Relaxed structures: Ir3Co5

The amount of Au in strained Ir3Co5 was varied, by putting it in place of one Ir atom (site 1 of 2) in cells of 32 and 16 atoms. In each cell the atoms and the lattice normal to the strained plane relaxed.

Ir3Co5 (Fmm2), under -3.6% of biaxial strain in the (100) plane ({11-20} on the underlying hexagonal axes), spin-polarized, relaxed in PBEsol (VASP):
{"group": "Fmm2", "cell": {"a": 5.365, "b": 7.999, "c": 8.534}, "sites": [["Co", "4a", 0, 0, 0.2082], ["Co", "8c", 0, 0.2464, 0.0378], ["Co", "8d", 0.2468, 0, 0.9644], ["Ir", "4a", 0, 0, 0.7027], ["Ir", "8b", 0.25, 0.25, 0.2923]]}

Au substituting for Ir (site 1 of 2) in Ir3Co5 (Fmm2), under -3.6% of biaxial strain in the (100) plane ({11-20} on the underlying hexagonal axes), 8.33% Au, spin-polarized, relaxed in PBEsol (VASP):
{"group": "Imm2", "cell": {"a": 7.999, "b": 10.811, "c": 8.534}, "sites": [["Au", "2a", 0, 0, 0.202], ["Co", "2a", 0, 0, 0.7081], ["Co", "2b", 0, 0.5, 0.7092], ["Co", "4c", 0.2407, 0.5, 0.537], ["Co", "4c", 0.2457, 0, 0.5371], ["Co", "4d", 0, 0.1259, 0.4651], ["Co", "4d", 0, 0.1307, 0.9627], ["Co", "4d", 0, 0.2527, 0.2095], ["Co", "4d", 0, 0.3729, 0.9661], ["Co", "4d", 0, 0.3762, 0.4642], ["Co", "8e", 0.2467, 0.2495, 0.0381], ["Ir", "2b", 0, 0.5, 0.2032], ["Ir", "4d", 0, 0.2492, 0.7027], ["Ir", "8e", 0.2464, 0.3741, 0.7925], ["Ir", "8e", 0.2499, 0.1246, 0.7915]]}

Au substituting for Ir (site 1 of 2) in Ir3Co5 (Fmm2), under -3.6% of biaxial strain in the (100) plane ({11-20} on the underlying hexagonal axes), 16.7% Au, spin-polarized, relaxed in PBEsol (VASP):
16
Lattice="0 0 5.45 5.8486 -0.0001 0 -0.3782 5.8364 0" pbc="T T T"
Co 4.535 1.231 0
Co 1.114 1.667 0
Ir 1.474 4.101 0
Co 3.879 4.617 0
Co 2.952 2.715 1.349
Co -0.157 5.629 1.292
Ir 2.643 0.223 1.357
Ir 5.419 3.184 1.357
Au 4.592 1.178 2.725
Co 1.201 1.73 2.725
Co 1.432 4.14 2.725
Co 3.822 4.526 2.725
Ir 2.643 0.223 4.093
Co 2.952 2.715 4.101
Ir 5.419 3.184 4.093
Co -0.157 5.629 4.158
